Relaxed structures: La3Ru2Zn9

In La3Ru2Zn9, one La atom in 6 (17-fold site) was replaced by Ca, Sr or Y. All runs used one cell of 28 atoms, in which the atoms and the lattice relaxed.

La3Ru2Zn9 (C2/m), relaxed in r2SCAN:
{"group": "C2/m", "cell": {"a": 13.109, "b": 9.634, "c": 4.433, "beta": 109.75}, "sites": [["La", "2a", 0, 0, 0], ["La", "4i", 0.198, 0.5, 0.698], ["Ru", "4h", 0, 0.337, 0.5], ["Zn", "2b", 0, 0.5, 0], ["Zn", "8j", 0.117, 0.2828, 0.1168], ["Zn", "8j", 0.154, 0.1529, 0.6537]]}

La3Ru2Zn9 (C2/m), relaxed in PBEsol:
{"group": "C2/m", "cell": {"a": 12.898, "b": 9.491, "c": 4.418, "beta": 110.02}, "sites": [["La", "2a", 0, 0, 0], ["La", "4i", 0.1985, 0.5, 0.6987], ["Ru", "4h", 0, 0.3384, 0.5], ["Zn", "2b", 0, 0.5, 0], ["Zn", "8j", 0.1198, 0.2826, 0.1197], ["Zn", "8j", 0.1546, 0.1496, 0.6544]]}

La3Ru2Zn9 (C2/m), relaxed in r2SCAN+D3(BJ):
{"group": "C2/m", "cell": {"a": 12.974, "b": 9.536, "c": 4.419, "beta": 109.9}, "sites": [["La", "2a", 0, 0, 0], ["La", "4i", 0.1988, 0.5, 0.699], ["Ru", "4h", 0, 0.3365, 0.5], ["Zn", "2b", 0, 0.5, 0], ["Zn", "8j", 0.1186, 0.2828, 0.1185], ["Zn", "8j", 0.1549, 0.1515, 0.6547]]}

La3Ru2Zn9 (C2/m), relaxed in HSE06:
{"group": "C2/m", "cell": {"a": 13.259, "b": 9.717, "c": 4.468, "beta": 109.64}, "sites": [["La", "2a", 0, 0, 0], ["La", "4i", 0.1939, 0.5, 0.6935], ["Ru", "4h", 0, 0.3369, 0.5], ["Zn", "2b", 0, 0.5, 0], ["Zn", "8j", 0.1144, 0.282, 0.114], ["Zn", "8j", 0.151, 0.1508, 0.6505]]}

Ca substituting for La (17-fold site) in La3Ru2Zn9 (C2/m), 1 in 6, relaxed in r2SCAN:
28
Lattice="-2.1946 4.8259 6.1816 -2.1946 -4.8259 6.1816 8.7821 0 0.0013" pbc="T T T"
Zn 6.61 -1.379 1.837
Zn 6.61 1.379 1.837
Zn 2.172 -1.412 1.915
Zn 2.172 1.412 1.915
Ca -0.011 0 3.725
La 4.401 0 3.749
Zn -0.003 -3.181 4.193
Zn -0.003 3.181 4.193
Zn 4.394 -3.281 4.261
Zn 4.394 3.281 4.261
Zn 2.177 -2.034 4.76
Zn 6.606 -2.049 4.781
Zn 2.177 2.034 4.76
Zn 6.606 2.049 4.781
Ru 4.389 -1.569 6.206
Zn -2.159 0 6.215
Zn 2.167 0 6.227
Ru 4.389 1.569 6.206
Ru 0.008 -1.618 6.265
Ru 0.008 1.618 6.265
Zn -2.205 -2.145 7.638
Zn -2.205 2.145 7.638
Zn 2.208 -2.158 7.664
Zn 2.208 2.158 7.664
La 0.002 0 8.636
La 4.388 0 8.646
La -0.048 0 12.23
La -4.344 0 12.269

Ca substituting for La (17-fold site) in La3Ru2Zn9 (C2/m), 1 in 6, relaxed in PBEsol:
28
Lattice="-2.1872 4.7388 6.0978 -2.1872 -4.7388 6.0978 8.7549 0 0.0022" pbc="T T T"
Zn 2.162 -1.368 1.902
Zn 6.592 -1.366 1.858
Zn 2.162 1.368 1.902
Zn 6.592 1.366 1.858
Ca -0.008 0 3.667
La 4.385 0 3.697
Zn 0 -3.238 4.173
Zn 0 3.238 4.173
Zn 2.164 -2.021 4.654
Zn 6.594 -2.027 4.655
Zn 2.164 2.021 4.654
Zn 6.594 2.027 4.655
Ru 4.378 -1.537 6.097
Zn -2.152 0 6.109
Zn 2.161 0 6.124
Ru 4.378 1.537 6.097
Ru 0.008 -1.581 6.174
Ru 0.008 1.581 6.174
Zn -2.197 -2.095 7.556
Zn 2.201 -2.098 7.59
Zn -2.197 2.095 7.556
Zn 2.201 2.098 7.59
La 0.003 0 8.505
La 4.375 0 8.52
Zn 2.19 -1.461 10.283
Zn 2.19 1.461 10.283
La -0.011 0 12.132
La 4.389 0 12.131

Ca substituting for La (17-fold site) in La3Ru2Zn9 (C2/m), 1 in 6, relaxed in r2SCAN+D3(BJ):
28
Lattice="-2.1866 4.7739 6.1163 -2.1866 -4.7739 6.1163 8.7502 0 0.0014" pbc="T T T"
Zn 6.592 -1.363 1.844
Zn 6.592 1.363 1.844
Zn 2.158 -1.388 1.91
Zn 2.158 1.388 1.91
Ca -0.009 0 3.679
La 4.382 0 3.7
Zn -0.002 -3.173 4.147
Zn -0.002 3.173 4.147
Zn 4.376 -3.264 4.206
Zn 4.376 3.264 4.206
Zn 2.167 -2.015 4.686
Zn 6.584 -2.024 4.695
Zn 2.167 2.015 4.686
Zn 6.584 2.024 4.695
Ru 4.373 -1.556 6.136
Zn -2.15 0 6.143
Ru 4.373 1.556 6.136
Ru 0.009 -1.603 6.197
Zn 2.159 0 6.161
Ru 0.009 1.603 6.197
Zn -2.197 -2.122 7.566
Zn 2.2 -2.131 7.604
Zn -2.197 2.122 7.566
Zn 2.2 2.131 7.604
La 0 0 8.557
La 4.373 0 8.566
La -4.331 0 12.136
La -0.041 0 12.116

Ca substituting for La (17-fold site) in La3Ru2Zn9 (C2/m), 1 in 6, relaxed in HSE06:
28
Lattice="-2.2158 4.8622 6.2574 -2.2158 -4.8622 6.2574 8.8724 0 0.0033" pbc="T T T"
Zn 2.205 -1.403 1.879
Zn 6.665 -1.407 1.865
Zn 2.205 1.403 1.879
Zn 6.665 1.407 1.865
Ca -0.007 0 3.806
La 4.448 0 3.842
Zn -0.002 -3.301 4.335
Zn 4.442 -3.322 4.328
Zn -0.002 3.301 4.335
Zn 4.442 3.322 4.328
Zn 2.199 -2.071 4.857
Zn 6.678 -2.086 4.855
Zn 2.199 2.071 4.857
Zn 6.678 2.086 4.855
Ru 0.006 -1.64 6.339
Ru 4.439 -1.583 6.274
Zn -2.177 0 6.274
Zn 2.188 0 6.291
Ru 0.006 1.64 6.339
Ru 4.439 1.583 6.274
Zn -2.227 -2.154 7.695
Zn 2.23 -2.168 7.724
Zn -2.227 2.154 7.695
Zn 2.23 2.168 7.724
La 0.008 0 8.667
La 4.429 0 8.69
La 0.01 0 12.396
La 4.431 0 12.472

Sr substituting for La (17-fold site) in La3Ru2Zn9 (C2/m), 1 in 6, relaxed in r2SCAN:
28
Lattice="-2.2012 4.8273 6.2545 -2.2012 -4.8273 6.2545 8.8119 0 0.0026" pbc="T T T"
Zn 2.22 -1.395 1.853
Zn 2.22 1.395 1.853
Sr -0.004 0 3.703
La 4.415 0 3.805
Zn 4.41 -3.276 4.273
Zn 4.41 3.276 4.273
Zn -0.003 -3.306 4.359
Zn -0.003 3.306 4.359
Zn 6.628 -2.081 4.849
Zn 6.628 2.081 4.849
Zn 2.187 -2.075 4.863
Zn 2.187 2.075 4.863
Ru 0.003 -1.622 6.343
Ru 4.408 -1.571 6.253
Zn -2.171 0 6.276
Zn 2.177 0 6.294
Ru 0.003 1.622 6.343
Ru 4.408 1.571 6.253
Zn -2.206 -2.129 7.705
Zn 2.209 -2.122 7.746
Zn -2.206 2.129 7.705
Zn 2.209 2.122 7.746
Zn 4.396 -3.374 8.128
Zn 4.396 3.374 8.128
La 0 0 8.729
La 4.407 0 8.729
La 0.049 0 12.428
La 4.358 0 12.453

Sr substituting for La (17-fold site) in La3Ru2Zn9 (C2/m), 1 in 6, relaxed in PBEsol:
28
Lattice="-2.1933 4.7553 6.1261 -2.1933 -4.7553 6.1261 8.7852 0 0.0043" pbc="T T T"
Zn 6.583 -1.408 1.84
Zn 6.583 1.408 1.84
Zn 2.209 -1.403 1.9
Zn 2.209 1.403 1.9
Sr -0.01 0 3.625
La 4.405 0 3.717
Zn 2.184 -2.056 4.697
Zn 6.606 -2.065 4.698
Zn 2.184 2.056 4.697
Zn 6.606 2.065 4.698
Ru 4.395 -1.526 6.111
Zn -2.161 0 6.129
Zn 2.17 0 6.144
Ru 4.395 1.526 6.111
Ru 0.006 -1.592 6.206
Ru 0.006 1.592 6.206
Zn -2.204 -2.084 7.579
Zn 2.211 -2.075 7.611
Zn -2.204 2.084 7.579
Zn 2.211 2.075 7.611
La 0 0 8.537
La 4.397 0 8.56
Zn 2.198 -1.45 10.339
Zn 2.198 1.45 10.339
Zn -2.191 -1.459 10.361
Zn -2.191 1.459 10.361
La 0.001 0 12.23
La 4.402 0 12.218

Sr substituting for La (17-fold site) in La3Ru2Zn9 (C2/m), 1 in 6, relaxed in r2SCAN+D3(BJ):
28
Lattice="-2.1939 4.7769 6.173 -2.1939 -4.7769 6.173 8.7838 0 0.003" pbc="T T T"
Zn 2.21 -1.402 1.889
Zn 6.58 -1.428 1.865
Zn 2.21 1.402 1.889
Zn 6.58 1.428 1.865
Sr -0.008 0 3.651
La 4.403 0 3.743
Zn -0.001 -3.285 4.269
Zn -0.001 3.285 4.269
Zn 2.181 -2.056 4.754
Zn 6.606 -2.064 4.753
Zn 2.181 2.056 4.754
Zn 6.606 2.064 4.753
Ru 4.394 -1.556 6.167
Zn -2.162 0 6.186
Zn 2.168 0 6.2
Ru 4.394 1.556 6.167
Ru 0.004 -1.615 6.253
Ru 0.004 1.615 6.253
Zn -2.202 -2.098 7.628
Zn -2.202 2.098 7.628
Zn 2.207 -2.093 7.657
Zn 2.207 2.093 7.657
La 0.001 0 8.62
La 4.392 0 8.628
Zn 2.2 -1.499 10.398
Zn 2.2 1.499 10.398
La 0.023 0 12.291
La 4.375 0 12.303

Sr substituting for La (17-fold site) in La3Ru2Zn9 (C2/m), 1 in 6, relaxed in HSE06:
28
Lattice="-2.2118 4.8803 6.3446 -2.2118 -4.8803 6.3446 8.8955 0 0.0171" pbc="T T T"
Sr 0.042 0 3.774
La 4.445 0 3.922
Zn 4.463 -3.27 4.278
Zn 4.463 3.27 4.278
Zn 0.005 -3.504 4.694
Zn 0.005 3.504 4.694
Zn 6.716 -2.113 4.913
Zn 6.716 2.113 4.913
Zn 2.206 -2.138 5.036
Zn 2.206 2.138 5.036
Ru 4.464 -1.617 6.344
Zn -2.192 0 6.328
Ru 4.464 1.617 6.344
Ru 0.011 -1.586 6.437
Zn 2.218 0 6.402
Ru 0.011 1.586 6.437
Zn -2.205 -2.168 7.706
Zn -2.205 2.168 7.706
Zn 2.22 -2.134 7.848
Zn 2.22 2.134 7.848
Zn 0.037 -3.563 7.996
Zn 0.037 3.563 7.996
Zn 4.441 -3.331 8.362
Zn 4.441 3.331 8.362
La -0.002 0 8.813
La 4.466 0 8.791
La 0.284 0 12.639
La 4.204 0 12.677

Y substituting for La (17-fold site) in La3Ru2Zn9 (C2/m), 1 in 6, relaxed in r2SCAN:
28
Lattice="-2.2014 4.8032 6.1534 -2.2014 -4.8032 6.1534 8.7979 0 -0.0027" pbc="T T T"
Zn 2.145 -1.394 1.926
Zn 6.651 -1.365 1.869
Zn 2.145 1.394 1.926
Zn 6.651 1.365 1.869
La 4.399 0 3.72
Y -0.002 0 3.776
Zn -0.002 -3.179 4.153
Zn -0.002 3.179 4.153
Zn 4.395 -3.289 4.26
Zn 4.395 3.289 4.26
Zn 2.185 -2.023 4.705
Zn 6.609 -2.024 4.717
Zn 2.185 2.023 4.705
Zn 6.609 2.024 4.717
Ru 0.005 -1.595 6.202
Ru 4.393 -1.578 6.187
Zn -2.184 0 6.188
Zn 2.183 0 6.187
Ru 0.005 1.595 6.202
Ru 4.393 1.578 6.187
Zn 2.203 -2.152 7.621
Zn -2.205 -2.142 7.607
Zn -2.205 2.142 7.607
Zn 2.203 2.152 7.621
La 0 0 8.603
La 4.396 0 8.606
La -4.343 0 12.186
La -0.067 0 12.192

Y substituting for La (17-fold site) in La3Ru2Zn9 (C2/m), 1 in 6, relaxed in PBEsol:
28
Lattice="-2.1923 4.7238 6.07 -2.1923 -4.7238 6.07 8.7644 0 -0.0018" pbc="T T T"
Zn 2.142 -1.354 1.905
Zn 6.622 -1.348 1.873
Zn 6.622 1.348 1.873
Zn 2.142 1.354 1.905
Y -0.003 0 3.71
La 4.383 0 3.669
Zn 2.171 -2.006 4.606
Zn 6.591 -2.004 4.609
Zn 2.171 2.006 4.606
Zn 6.591 2.004 4.609
Ru 0.005 -1.561 6.114
Ru 4.377 -1.542 6.084
Zn -2.172 0 6.09
Zn 2.173 0 6.093
Ru 4.377 1.542 6.084
Ru 0.005 1.561 6.114
Zn -2.195 -2.097 7.529
Zn 2.195 -2.102 7.549
Zn -2.195 2.097 7.529
Zn 2.195 2.102 7.549
La 0 0 8.483
La 4.379 0 8.485
Zn -2.193 -1.505 10.198
Zn -2.193 1.505 10.198
Zn 2.186 -1.447 10.251
Zn 2.186 1.447 10.251
La 4.406 0 12.045
La -0.033 0 12.065

Y substituting for La (17-fold site) in La3Ru2Zn9 (C2/m), 1 in 6, relaxed in r2SCAN+D3(BJ):
28
Lattice="-2.1928 4.751 6.0986 -2.1928 -4.751 6.0986 8.7646 0 -0.0024" pbc="T T T"
Zn 2.137 -1.366 1.915
Zn 6.626 -1.346 1.868
Zn 6.626 1.346 1.868
Zn 2.137 1.366 1.915
Y -0.002 0 3.73
La 4.382 0 3.682
Zn -0.001 -3.171 4.12
Zn -0.001 3.171 4.12
Zn 4.378 -3.263 4.205
Zn 4.378 3.263 4.205
Zn 2.174 -2.002 4.643
Zn 6.587 -2.001 4.65
Zn 2.174 2.002 4.643
Zn 6.587 2.001 4.65
Ru 0.005 -1.583 6.148
Ru 4.376 -1.565 6.128
Zn -2.173 0 6.132
Zn 2.173 0 6.133
Ru 0.005 1.583 6.148
Ru 4.376 1.565 6.128
Zn -2.197 -2.121 7.555
Zn 2.195 -2.127 7.576
Zn -2.197 2.121 7.555
Zn 2.195 2.127 7.576
La -0.001 0 8.538
La 4.38 0 8.54
La -4.337 0 12.074
La -0.053 0 12.086

Y substituting for La (17-fold site) in La3Ru2Zn9 (C2/m), 1 in 6, relaxed in HSE06:
28
Lattice="-2.2231 4.8526 6.2044 -2.2231 -4.8526 6.2044 8.8803 0 -0.0044" pbc="T T T"
Zn 2.172 -1.409 1.913
Zn 6.706 -1.375 1.855
Zn 2.172 1.409 1.913
Zn 6.706 1.375 1.855
La 4.44 0 3.788
Y -0.004 0 3.857
Zn -0.003 -3.247 4.224
Zn -0.003 3.247 4.224
Zn 4.435 -3.346 4.346
Zn 4.435 3.346 4.346
Zn 2.208 -2.054 4.768
Zn 6.667 -2.06 4.781
Zn 2.208 2.054 4.768
Zn 6.667 2.06 4.781
Ru 0.003 -1.605 6.239
Ru 4.434 -1.585 6.24
Zn -2.206 0 6.235
Zn 2.203 0 6.228
Ru 0.003 1.605 6.239
Ru 4.434 1.585 6.24
Zn -2.228 -2.163 7.641
Zn 2.223 -2.182 7.643
Zn -2.228 2.163 7.641
Zn 2.223 2.182 7.643
La 0.004 0 8.615
La 4.431 0 8.63
La -4.383 0 12.311
La -0.077 0 12.29
